Relaxed structures: PtAsBr

Sheets with different numbers of (0001) layers were taken from layered PtAsBr, stacked as in the bulk. Each sheet stands free in vacuum, and its atoms and in-plane lattice relaxed.

A sheet of PtAsBr (P3m1), 1 layer, relaxed in PBE+D3(BJ) (GPAW):
3
Lattice="3.5886 0 0 -1.7943 3.1078 0 0 0 16.0478" pbc="T T F"
As 0 0 6.481
Pt 0 2.072 7.83
Br 1.794 1.036 9.564

A sheet of PtAsBr (P3m1), 2 layers, relaxed in PBE+D3(BJ) (GPAW):
6
Lattice="3.602 0 0 -1.801 3.1194 0 0 0 21.8252" pbc="T T F"
As 0 0 6.369
Pt 0 2.08 7.714
Br 1.801 1.04 9.428
As 0 0 12.39
Pt 0 2.08 13.726
Br 1.801 1.04 15.454

A sheet of PtAsBr (P3m1), 3 layers, relaxed in PBE+D3(BJ) (GPAW):
9
Lattice="3.6086 0 0 -1.8043 3.1252 0 0 0 27.6027" pbc="T T F"
As 0 0 6.314
Pt 0 2.083 7.657
Br 1.804 1.042 9.371
As 0 0 12.28
Pt 0 2.083 13.615
Br 1.804 1.042 15.331
As 0 0 18.223
Pt 0 2.083 19.553
Br 1.804 1.042 21.278

A sheet of PtAsBr (P3m1), 4 layers, relaxed in PBE+D3(BJ) (GPAW):
12
Lattice="3.6132 0 0 -1.8066 3.1291 0 0 0 33.3801" pbc="T T F"
As 0 0 6.312
Pt 0 2.086 7.654
Br 1.807 1.043 9.373
As 0 0 12.228
Pt 0 2.086 13.565
Br 1.807 1.043 15.289
As 0 0 18.112
Pt 0 2.086 19.446
Br 1.807 1.043 21.167
As 0 0 23.99
Pt 0 2.086 25.315
Br 1.807 1.043 27.04
